Relaxed structures: Tl2AlF5

In Tl2AlF5, one Tl atom in 8 was replaced by Zn or In. All runs used one cell of 32 atoms, in which the atoms and the lattice relaxed.

Zn substituting for Tl in Tl2AlF5 (Cmcm), 1 in 8, spin-polarized, relaxed in HSE06:
32
Lattice="0.3745 9.2944 0 9.3725 0.3747 0 4.499 -4.4598 -7.3003" pbc="T T T"
Al 14.134 5.096 -7.278
F 13.744 -2.414 -7.057
F 6.546 4.719 -7.055
F 11.194 0.387 -6.976
F 9.359 2.197 -6.975
Tl 6.645 -2.298 -5.825
Tl 11.327 -2.15 -5.474
F 9.055 0.055 -5.538
Tl 6.828 2.31 -5.476
F 4.556 4.515 -5.413
Tl 11.518 2.537 -5.125
F 6.695 4.847 -3.974
F 4.861 6.657 -3.976
F 11.045 0.259 -3.895
F 9.245 2.046 -3.894
Al 9.261 0.262 -3.672
Al 4.96 4.924 -3.65
F 9.298 -1.509 -3.469
F 7.489 0.286 -3.469
F 4.924 3.149 -3.232
F 3.186 4.863 -3.232
F 9.481 0.483 -1.825
Tl 7.564 2.89 -1.825
Zn 3.29 3.228 -1.825
F 5.293 5.262 -1.825
Tl 7.536 7.435 -1.825
Tl 2.919 7.514 -1.825
F 4.924 3.149 -0.419
F 3.186 4.863 -0.418
F 7.489 0.286 -0.181
F 9.672 7.786 -0.181
Al 4.96 4.924 -0.001

Zn substituting for Tl in Tl2AlF5 (Cmcm), 1 in 8, spin-polarized, relaxed in PBEsol:
32
Lattice="0.2847 9.0442 0 9.0818 0.2859 0 4.3985 -4.3792 -7.2628" pbc="T T T"
Al 13.688 4.872 -7.248
F 4.293 -2.674 -6.989
F 6.391 4.568 -6.986
F 10.888 0.267 -6.945
F 9.054 2.094 -6.942
Tl 6.533 -2.233 -5.716
F 8.745 -0.052 -5.497
Tl 11.057 -2.126 -5.447
Tl 6.659 2.253 -5.447
F 4.347 4.327 -5.398
Tl 11.216 2.432 -5.178
F 4.656 6.473 -3.952
F 10.789 0.189 -3.909
F 8.976 1.991 -3.905
F 6.49 4.646 -3.949
Al 9.005 0.207 -3.646
Al 4.743 4.727 -3.631
F 9.044 -1.572 -3.408
F 7.226 0.233 -3.406
F 4.697 2.942 -3.225
F 2.957 4.677 -3.227
F 9.27 0.47 -1.816
Tl 7.225 2.664 -1.816
Zn 3.055 3.036 -1.816
F 5.076 5.065 -1.816
Tl 7.203 7.141 -1.816
Tl 2.687 7.21 -1.816
F 4.697 2.942 -0.406
F 2.957 4.677 -0.405
F 7.226 0.233 -0.226
F 9.329 7.472 -0.223
Al 4.743 4.727 0

Zn substituting for Tl in Tl2AlF5 (Cmcm), 1 in 8, spin-polarized, relaxed in r2SCAN:
32
Lattice="0.2958 9.0717 0 9.1046 0.2971 0 4.4044 -4.3873 -7.2429" pbc="T T T"
Al 13.729 4.904 -7.229
F 4.3 -2.691 -6.959
F 6.398 4.586 -6.956
F 10.901 0.276 -6.923
F 9.077 2.095 -6.921
Tl 6.548 -2.234 -5.684
F 8.769 -0.039 -5.484
Tl 11.03 -2.173 -5.432
Tl 6.626 2.215 -5.432
F 4.365 4.348 -5.381
Tl 11.248 2.45 -5.18
F 10.802 0.198 -3.908
F 9 1.993 -3.905
F 6.496 4.663 -3.942
F 4.673 6.482 -3.944
Al 9.029 0.22 -3.636
Al 4.758 4.744 -3.621
F 9.064 -1.55 -3.394
F 7.259 0.245 -3.391
F 4.712 2.97 -3.208
F 2.984 4.695 -3.209
F 9.293 0.483 -1.811
Tl 7.301 2.745 -1.811
Zn 3.066 3.048 -1.811
F 5.09 5.079 -1.811
Tl 7.223 7.171 -1.811
Tl 2.765 7.288 -1.811
F 4.712 2.97 -0.413
F 2.984 4.695 -0.412
F 7.259 0.245 -0.23
F 9.359 7.521 -0.228
Al 4.758 4.744 -0.001

In substituting for Tl in Tl2AlF5 (Cmcm), 1 in 8, relaxed in HSE06:
32
Lattice="0.3345 9.2611 0 9.2947 0.3329 0 4.4801 -4.4641 -7.3632" pbc="T T T"
Al 14.047 5.066 -7.347
F 4.398 -2.75 -7.116
F 11.105 0.346 -7.076
F 9.298 2.145 -7.077
F 6.53 4.719 -7.113
Tl 6.604 -2.328 -5.658
F 9.013 0.052 -5.563
Tl 11.269 -2.162 -5.522
Tl 6.789 2.302 -5.523
F 4.533 4.516 -5.481
Tl 11.419 2.469 -5.387
F 6.625 4.81 -3.969
F 4.818 6.609 -3.968
F 11.01 0.255 -3.932
F 9.213 2.047 -3.928
Al 9.233 0.269 -3.698
Al 4.869 4.854 -3.673
F 9.256 -1.506 -3.482
F 7.458 0.286 -3.479
F 4.863 3.08 -3.341
F 3.096 4.839 -3.341
F 9.455 0.49 -1.841
Tl 7.43 2.815 -1.841
In 2.892 2.865 -1.841
F 5.17 5.155 -1.841
Tl 2.836 7.409 -1.841
Tl 7.46 7.407 -1.841
F 4.863 3.08 -0.341
F 3.096 4.839 -0.341
F 7.458 0.286 -0.202
F 9.591 7.755 -0.199
Al 4.869 4.854 -0.008

In substituting for Tl in Tl2AlF5 (Cmcm), 1 in 8, relaxed in PBEsol:
32
Lattice="0.1855 8.9661 0 8.9397 0.1857 0 4.3771 -4.3902 -7.3437" pbc="T T T"
Al 13.474 4.734 -7.336
F 4.328 -2.635 -7.091
F 10.738 0.169 -7.086
F 8.932 1.985 -7.087
F 6.318 4.521 -7.091
Tl 6.509 -2.262 -5.573
Tl 10.954 -2.184 -5.508
F 8.665 -0.087 -5.532
Tl 6.577 2.206 -5.507
F 4.287 4.303 -5.483
Tl 11.072 2.314 -5.442
F 10.695 0.13 -3.924
F 8.89 1.941 -3.924
F 6.361 4.559 -3.929
F 4.555 6.375 -3.928
Al 8.912 0.158 -3.679
Al 4.588 4.601 -3.667
F 8.926 -1.629 -3.455
F 7.126 0.178 -3.454
F 4.575 2.814 -3.372
F 2.801 4.598 -3.372
F 9.151 0.395 -1.836
Tl 7.003 2.547 -1.836
In 2.576 2.592 -1.836
F 4.866 4.878 -1.836
Tl 2.541 7.022 -1.836
Tl 6.981 7.01 -1.836
F 4.575 2.814 -0.299
F 2.801 4.598 -0.299
F 7.126 0.178 -0.218
F 9.112 7.337 -0.216
Al 4.588 4.601 -0.005

In substituting for Tl in Tl2AlF5 (Cmcm), 1 in 8, relaxed in r2SCAN:
32
Lattice="0.2516 9.0411 0 9.03 0.2513 0 4.3892 -4.3949 -7.3065" pbc="T T T"
Al 13.628 4.855 -7.294
F 4.322 -2.665 -7.03
F 10.826 0.243 -7.024
F 9.022 2.048 -7.022
F 6.37 4.576 -7.032
Tl 6.528 -2.256 -5.572
Tl 10.981 -2.191 -5.48
F 8.737 -0.044 -5.515
Tl 6.591 2.204 -5.479
Tl 11.169 2.39 -5.388
F 4.347 4.351 -5.445
F 10.76 0.181 -3.928
F 8.963 1.981 -3.93
F 6.437 4.638 -3.936
F 4.633 6.443 -3.938
Al 8.988 0.209 -3.665
Al 4.68 4.685 -3.647
F 9.005 -1.567 -3.426
F 7.213 0.23 -3.428
F 4.668 2.91 -3.314
F 2.905 4.674 -3.315
F 9.232 0.455 -1.827
In 2.687 2.699 -1.827
Tl 7.174 2.685 -1.827
F 4.978 4.984 -1.827
Tl 7.122 7.129 -1.827
Tl 2.686 7.187 -1.827
F 4.668 2.91 -0.339
F 2.905 4.674 -0.338
F 7.213 0.23 -0.226
F 9.257 7.474 -0.227
Al 4.68 4.685 -0.006
